Magnetic moments of Sr2CoBi2O6 (Cmmm)

The starting structure is that of Tl2Ba2CuO6 (I4/mmm), with Cu replaced by Co, Tl replaced by Bi, and Ba replaced by Sr.

VASP relaxed the atoms and the lattice in PBE+U, with PBE PAW potentials (O, Co, Sr_sv, Bi), a 520 eV cutoff, Gaussian smearing of 0.05 eV, U = 3.32 eV on Co d and 5×4×4 k-points along the computed cell's own vectors. r2SCAN was run once at that geometry, with no U, from the same starting spins. The spins are collinear and spin–orbit coupling is left out, so no moment has an orbital part. An atom's moment is the part within a sphere round it, so the atoms' moments needn't add up to the cell's. In a test, such moments on V to Ni lay typically 0.2 to 0.4 μB from measured ordered moments. In a test, a search of spin orders like the one below ended with antiparallel spins for three in four known antiferromagnets, and with parallel ones for seven in eight ferromagnets.

Computing times, on virtual CPUs of a shared Intel Xeon server
Method | k-points | Work | Runs | Total CPU time
PBE+U (VASP) | 5×4×4 | 1 cell of 22 atoms, relaxed | 19 | 19 h
r2SCAN (VASP) | 5×4×4 | 1 cell of 22 atoms, fixed geometry | 1 | 8.7 h
A total includes any relaxation, mostly from another method's geometry, and further runs for band edges, spin states, other properties or references, whose cells and meshes can differ.

A machine-learned potential finds that the relaxed structure, once disturbed, distorts and gains about 70 meV per atom or more. The relaxed crystal lies within 0.1 Å of the higher symmetry I4/mmm. In a test of crystals so near a higher symmetry, about one in twenty had stopped over 1 meV per atom short of its minimum. In a metal, r2SCAN tends to overstate moments. The PBE+U formation energy is against the pure elements, each relaxed by the same method but with no U on Co. It includes the fitted corrections of Wang et al. (2021) that the Materials Project uses: −0.687 eV for each O and −1.638 eV for each Co. In a test on known compounds, such values lay typically 0.05 eV per atom from measured enthalpies, and over 0.18 in one case of ten. It doesn't show whether the crystal is stable against other compounds.

Net spin moment of the 22-atom cell: PBE+U gives 0.99 μB, r2SCAN gives 0.71 μB
Formation energy: PBE+U gives −2.020 eV/atom
Volume: PBE+U gives 15.77 Å³ per atom

In PBE+U the state given has antiparallel spins that don't cancel, and no gap or one of under 0.1 eV. Its spins started with sizes of 4 μB on Co. The cell was doubled to hold this order. The crystal was first relaxed from a start with parallel spins, and two other patterns of signs were then tried at that geometry. The lower lay 52 meV per atom of Co below the first state, so it was relaxed in its turn and is the one given. The first had parallel spins, with a net moment of 5.17 μB for this cell. An order that wasn't tried may lie lower. The relaxation kept the symmetry of the atoms and their starting spins. Any distortions of under 0.02 Å were then averaged out. The crystal started in the space group I4/mmm and ended in Cmmm. That change may belong to this one state at 0 K, and need not be seen in a sample. r2SCAN reached another spin state than PBE+U did.

The crystal is orthorhombic (Cmmm). Its 22-atom cell in JSON:
{"lattice_angstrom": [[3.6943, 3.6943, 0.0], [-3.7277, 3.7277, 0.0], [-1.8638, 1.8638, 12.5927]], "species": ["O", "O", "O", "O", "O", "O", "O", "O", "O", "O", "O", "O", "Co", "Co", "Sr", "Sr", "Sr", "Sr", "Bi", "Bi", "Bi", "Bi"], "fractional": [[0.5, 0.6855, 0.629], [0.5, 0.3145, 0.371], [0.5, 0.105, 0.79], [0.5, 0.895, 0.21], [0.7476, 0.7539, 0.0], [0.7476, 0.2461, 0.0], [0.0, 0.1857, 0.6286], [0.0, 0.8143, 0.3714], [0.0, 0.6042, 0.7916], [0.0, 0.3958, 0.2084], [0.2524, 0.2461, 0.0], [0.2524, 0.7539, 0.0], [0.5, 0.0, 0.0], [0.0, 0.5, 0.0], [0.5, 0.5754, 0.8491], [0.5, 0.4246, 0.1509], [0.0, 0.0763, 0.8473], [0.0, 0.9237, 0.1527], [0.5, 0.8116, 0.3767], [0.5, 0.1884, 0.6233], [0.0, 0.3121, 0.3757], [0.0, 0.6879, 0.6242]]}

Spin moments in μB, in the same order of atoms:
PBE+U: 0.00 0.00 0.00 0.00 0.12 0.12 0.00 0.00 0.00 0.00 0.12 0.12 2.92 −2.42 0.00 0.00 0.00 0.00 −0.01 −0.01 0.00 0.00
r2SCAN: 0.00 0.00 −0.01 −0.01 0.02 0.02 0.00 0.00 0.01 0.01 0.02 0.02 −1.72 2.37 0.00 0.00 0.00 0.00 0.00 0.00 0.00 0.00